Relaxed structures: Sb4SeTe5

One point defect at a time was put into Sb4SeTe5: Te vacancy (site 1 of 5); Te vacancy (site 2 of 5); Se-on-Te antisite (site 3 of 5). The perfect cell has 30 atoms. Its lattice was held, and the atoms relaxed.

Sb4SeTe5 (Cm), relaxed in HSE06+D3 (VASP):
{"group": "Cm", "cell": {"a": 7.304, "b": 4.217, "c": 20.383, "beta": 96.86}, "sites": [["Sb", "2a", 0.198, 0.5, 0.0942], ["Sb", "2a", 0.2014, 0, 0.6045], ["Sb", "2a", 0.2993, 0, 0.8979], ["Sb", "2a", 0.3028, 0.5, 0.408], ["Se", "2a", 0.3916, 0.5, 0.6746], ["Te", "2a", 0.0025, 0.5, 0.5072], ["Te", "2a", 0.1048, 0.5, 0.8145], ["Te", "2a", 0.108, 0, 0.3235], ["Te", "2a", 0.3928, 0, 0.1786], ["Te", "2a", 0.499, 0.5, 0.9971]]}

Sb4SeTe5 (Cm), relaxed in r2SCAN+D3(BJ) (our DFT code):
{"group": "Cm", "cell": {"a": 7.337, "b": 4.236, "c": 20.543, "beta": 96.84}, "sites": [["Sb", "2a", 0.1974, 0.5, 0.0931], ["Sb", "2a", 0.202, 0, 0.6055], ["Sb", "2a", 0.2989, 0, 0.8971], ["Sb", "2a", 0.3033, 0.5, 0.4092], ["Se", "2a", 0.392, 0.5, 0.6754], ["Te", "2a", 0.0029, 0.5, 0.5081], ["Te", "2a", 0.1042, 0.5, 0.8135], ["Te", "2a", 0.1082, 0, 0.3247], ["Te", "2a", 0.3925, 0, 0.1774], ["Te", "2a", 0.4986, 0.5, 0.996]]}

A neutral Te vacancy (site 1 of 5) in Sb4SeTe5 (Cm), 30-atom cell, relaxed in HSE06+D3 (VASP):
29
Lattice="6.325 -3.6518 0 -6.325 -3.6518 0 0 2.4345 -20.2371" pbc="T T T"
Te -2.108 -1.175 -20.162
Sb -2.108 -3.506 -18.324
Sb 2.136 -3.649 -18.161
Sb -0.028 0.002 -18.161
Te 4.217 -2.47 -16.523
Te -4.211 -2.441 -16.517
Te -0.006 -2.441 -16.517
Se 0.048 -4.893 -13.638
Se -2.108 -1.322 -13.637
Se 2.06 -1.241 -13.638
Sb 2.046 -3.726 -12.21
Sb -2.108 -3.616 -12.206
Sb 0.062 -0.075 -12.21
Te -4.216 -2.479 -10.266
Te 0 -2.479 -10.266
Te 4.217 -2.484 -10.142
Sb -0.043 -4.931 -8.191
Sb 2.151 -1.279 -8.191
Sb -2.108 -1.197 -8.197
Te -2.108 -3.738 -6.48
Te 2.139 -3.67 -6.486
Te -0.03 -0.018 -6.486
Te -4.215 -2.373 -3.565
Te -0.002 -2.373 -3.565
Sb 4.217 -4.498 -2.102
Sb 0.009 -4.844 -1.913
Sb 2.1 -1.192 -1.913
Te 2.084 -3.681 -0.042
Te 0.025 -0.029 -0.042

A neutral Te vacancy (site 1 of 5) in Sb4SeTe5 (Cm), 30-atom cell, relaxed in rVV10 (our DFT code):
29
Lattice="6.521 -3.7649 0 -6.521 -3.7649 0 0 2.5099 -20.1774" pbc="T T T"
Te -2.174 -1.227 -20.109
Sb -2.174 -3.668 -18.16
Sb 2.186 -3.758 -18.01
Sb -0.012 0.007 -18.01
Te -4.334 -2.522 -16.327
Te -0.013 -2.522 -16.327
Te 4.347 -2.518 -16.323
Se -2.174 -1.321 -13.767
Se 0.025 -5.04 -13.733
Se 2.149 -1.275 -13.733
Sb 2.136 -3.799 -12.252
Sb -2.174 -3.737 -12.267
Sb 0.038 -0.034 -12.252
Te -4.355 -2.539 -10.275
Te 0.008 -2.539 -10.275
Te 4.347 -2.55 -10.18
Sb -2.174 -1.231 -8.154
Sb -0.022 -5.052 -8.139
Sb 2.195 -1.287 -8.139
Te -2.174 -3.839 -6.401
Te 2.211 -3.763 -6.411
Te -0.037 0.002 -6.411
Te -4.343 -2.482 -3.629
Te -0.004 -2.482 -3.629
Sb 4.347 -4.737 -2.079
Sb -0.041 -5.023 -1.946
Sb 2.215 -1.258 -1.946
Te 2.135 -3.806 -0.007
Te 0.038 -0.041 -0.007

A neutral Te vacancy (site 1 of 5) in Sb4SeTe5 (Cm), 30-atom cell, relaxed in r2SCAN+D3(BJ) (our DFT code):
29
Lattice="6.3543 -3.6687 0 -6.3543 -3.6687 0 0 2.4458 -20.3969" pbc="T T T"
Te -2.118 -1.19 -20.319
Sb -2.118 -3.556 -18.458
Sb 2.134 -3.663 -18.302
Sb -0.015 0.005 -18.302
Te -4.227 -2.454 -16.641
Te -0.01 -2.454 -16.641
Te 4.236 -2.48 -16.638
Se 0.045 -4.904 -13.756
Se -2.118 -1.322 -13.773
Se 2.073 -1.235 -13.756
Sb 2.066 -3.729 -12.314
Sb -2.118 -3.637 -12.319
Sb 0.052 -0.06 -12.314
Te -4.242 -2.48 -10.355
Te 0.006 -2.48 -10.355
Te 4.236 -2.49 -10.244
Sb -0.036 -4.944 -8.271
Sb 2.154 -1.275 -8.271
Sb -2.118 -1.205 -8.28
Te 2.15 -3.68 -6.553
Te -0.032 -0.011 -6.553
Te -2.118 -3.746 -6.542
Te -4.236 -2.395 -3.576
Te 0 -2.395 -3.576
Sb 4.236 -4.585 -2.078
Sb -0.018 -4.87 -1.914
Sb 2.137 -1.201 -1.914
Te 2.091 -3.692 -0.014
Te 0.027 -0.023 -0.014

A neutral Te vacancy (site 2 of 5) in Sb4SeTe5 (Cm), 30-atom cell, relaxed in HSE06+D3 (VASP):
29
Lattice="6.325 -3.6518 0 -6.325 -3.6518 0 0 2.4345 -20.2371" pbc="T T T"
Te 0 -4.799 -20.222
Te -2.107 -1.155 -20.194
Te 2.107 -1.155 -20.194
Sb -2.114 -3.591 -18.203
Sb 2.114 -3.591 -18.203
Sb 0 0.039 -18.204
Te -4.216 -2.37 -16.505
Te 0 -2.366 -16.518
Te 4.216 -2.37 -16.505
Se -2.065 -1.227 -13.661
Se 2.065 -1.227 -13.661
Se 0 -4.762 -13.624
Sb -2.041 -3.679 -12.225
Sb 2.041 -3.679 -12.225
Sb 0 -0.287 -12.205
Te 0 -2.517 -10.282
Te -4.188 -2.388 -10.151
Te 4.188 -2.388 -10.151
Sb -2.224 -1.317 -8.293
Sb 2.224 -1.317 -8.293
Sb 0 -5.158 -7.997
Te -2.111 -3.724 -6.567
Te 2.111 -3.724 -6.567
Te 0 -2.344 -3.657
Te -4.236 -2.391 -3.645
Te 4.236 -2.391 -3.645
Sb 0 -4.827 -1.939
Sb -2.104 -1.165 -1.947
Sb 2.104 -1.165 -1.947

A neutral Te vacancy (site 2 of 5) in Sb4SeTe5 (Cm), 30-atom cell, relaxed in rVV10 (our DFT code):
29
Lattice="6.521 -3.7649 0 -6.521 -3.7649 0 0 2.5099 -20.1774" pbc="T T T"
Te 0 -4.971 -20.156
Te -2.182 -1.218 -20.104
Te 2.182 -1.218 -20.104
Sb -2.185 -3.723 -18.071
Sb 2.185 -3.723 -18.071
Sb 0 0.014 -18.05
Te -4.343 -2.47 -16.332
Te 0 -2.459 -16.313
Te 4.343 -2.47 -16.332
Se 0 -4.944 -13.701
Se -2.153 -1.261 -13.717
Se 2.153 -1.261 -13.717
Sb -2.134 -3.768 -12.264
Sb 2.134 -3.768 -12.264
Sb 0 -0.155 -12.203
Te 0 -2.531 -10.269
Te -4.313 -2.464 -10.144
Te 4.313 -2.464 -10.144
Sb -2.178 -1.272 -8.183
Sb 2.178 -1.272 -8.183
Sb 0 -5.374 -8.009
Te -2.168 -3.818 -6.5
Te 2.168 -3.818 -6.5
Te -4.38 -2.503 -3.722
Te 4.38 -2.503 -3.722
Te 0 -2.43 -3.734
Sb 0 -5.009 -1.979
Sb -2.17 -1.222 -1.988
Sb 2.17 -1.222 -1.988

A neutral Te vacancy (site 2 of 5) in Sb4SeTe5 (Cm), 30-atom cell, relaxed in r2SCAN+D3(BJ) (our DFT code):
29
Lattice="6.3543 -3.6687 0 -6.3543 -3.6687 0 0 2.4458 -20.3969" pbc="T T T"
Te 0 -4.843 -20.385
Te -2.123 -1.185 -20.339
Te 2.123 -1.185 -20.339
Sb -2.128 -3.618 -18.345
Sb 2.128 -3.618 -18.345
Sb 0 0.023 -18.336
Te -4.231 -2.407 -16.63
Te 0 -2.39 -16.628
Te 4.231 -2.407 -16.63
Se -2.097 -1.253 -13.757
Se 2.097 -1.253 -13.757
Se 0 -4.758 -13.741
Sb -2.067 -3.654 -12.33
Sb 2.067 -3.654 -12.33
Sb 0 -0.17 -12.268
Te 0 -2.466 -10.384
Te -4.222 -2.424 -10.243
Te 4.222 -2.424 -10.243
Sb -2.149 -1.242 -8.329
Sb 2.149 -1.242 -8.329
Sb 0 -5.266 -8.125
Te -2.119 -3.74 -6.661
Te 2.119 -3.74 -6.661
Te -4.259 -2.427 -3.669
Te 0 -2.374 -3.681
Te 4.259 -2.427 -3.669
Sb -2.11 -1.179 -1.958
Sb 2.11 -1.179 -1.958
Sb 0 -4.87 -1.95

A neutral Se-on-Te antisite (site 3 of 5) in Sb4SeTe5 (Cm), 30-atom cell, relaxed in HSE06+D3 (VASP):
30
Lattice="6.325 -3.6518 0 -6.325 -3.6518 0 0 2.4345 -20.2371" pbc="T T T"
Te 0 -4.867 -20.165
Te -2.108 -1.215 -20.165
Sb -2.131 -3.663 -18.241
Sb 2.108 -3.624 -18.241
Sb 0.023 -0.011 -18.241
Te -0.052 -2.463 -16.551
Te 4.268 -2.463 -16.551
Te -4.217 -2.374 -16.55
Se 2.108 -1.219 -13.657
Se 0.001 -4.871 -13.648
Se -2.109 -1.219 -13.648
Sb -2.109 -3.653 -12.234
Sb 2.108 -3.654 -12.234
Sb 0 -0.001 -12.234
Te -4.217 -2.436 -10.261
Te -0.001 -2.436 -10.26
Te 4.218 -2.436 -10.26
Sb 0.001 -4.871 -8.249
Sb -2.109 -1.219 -8.249
Sb 2.108 -1.221 -8.247
Te -2.108 -3.654 -6.541
Te 2.108 -3.654 -6.537
Te 0 -0.002 -6.541
Te -4.217 -2.478 -3.548
Te -0.039 -2.41 -3.548
Te 4.256 -2.41 -3.548
Sb 0.061 -4.831 -1.839
Sb 2.108 -1.286 -1.839
Sb -2.17 -1.179 -1.839
Se 2.108 -3.65 -0.006

A neutral Se-on-Te antisite (site 3 of 5) in Sb4SeTe5 (Cm), 30-atom cell, relaxed in rVV10 (our DFT code):
30
Lattice="6.521 -3.7649 0 -6.521 -3.7649 0 0 2.5099 -20.1774" pbc="T T T"
Te -0.001 -5.019 -20.086
Te -2.173 -1.254 -20.086
Se 2.174 -1.254 -20.122
Sb -2.209 -3.785 -18.1
Sb 2.174 -3.725 -18.1
Sb 0.036 -0.02 -18.1
Te -4.347 -2.463 -16.366
Te -0.039 -2.53 -16.369
Te 4.386 -2.53 -16.369
Se 2.174 -1.257 -13.752
Se -0.002 -5.023 -13.742
Se -2.172 -1.258 -13.742
Sb -2.175 -3.767 -12.289
Sb 2.174 -3.767 -12.289
Sb 0.001 -0.002 -12.289
Te -4.347 -2.512 -10.261
Te 0.001 -2.513 -10.261
Te 4.347 -2.513 -10.261
Sb 0.001 -5.023 -8.192
Sb -2.174 -1.258 -8.192
Sb 2.174 -1.259 -8.194
Te -2.172 -3.764 -6.448
Te 2.174 -3.765 -6.445
Te -0.001 0 -6.448
Te -4.347 -2.548 -3.612
Te -0.036 -2.488 -3.609
Te 4.384 -2.488 -3.609
Sb 0.052 -4.985 -1.864
Sb 2.174 -1.307 -1.868
Sb -2.225 -1.221 -1.864

A neutral Se-on-Te antisite (site 3 of 5) in Sb4SeTe5 (Cm), 30-atom cell, relaxed in r2SCAN+D3(BJ) (our DFT code):
30
Lattice="6.3543 -3.6687 0 -6.3543 -3.6687 0 0 2.4458 -20.3969" pbc="T T T"
Se 2.118 -1.221 -20.365
Te 0 -4.89 -20.304
Te -2.118 -1.221 -20.304
Sb -2.146 -3.682 -18.367
Sb 2.118 -3.636 -18.366
Sb 0.028 -0.013 -18.367
Te -0.046 -2.47 -16.659
Te 4.283 -2.47 -16.659
Te -4.236 -2.391 -16.658
Se 0 -4.895 -13.779
Se -2.118 -1.226 -13.779
Se 2.118 -1.224 -13.789
Sb -2.119 -3.671 -12.353
Sb 2.118 -3.673 -12.353
Sb 0.001 -0.003 -12.353
Te -4.236 -2.448 -10.363
Te 0 -2.449 -10.361
Te 4.237 -2.449 -10.361
Sb 0 -4.895 -8.338
Sb -2.118 -1.226 -8.338
Sb 2.118 -1.227 -8.34
Te -2.118 -3.671 -6.614
Te 2.118 -3.67 -6.612
Te 0 -0.002 -6.614
Te -4.236 -2.483 -3.554
Te -0.036 -2.423 -3.552
Te 4.272 -2.423 -3.552
Sb 0.055 -4.855 -1.83
Sb 2.118 -1.279 -1.834
Sb -2.173 -1.186 -1.83
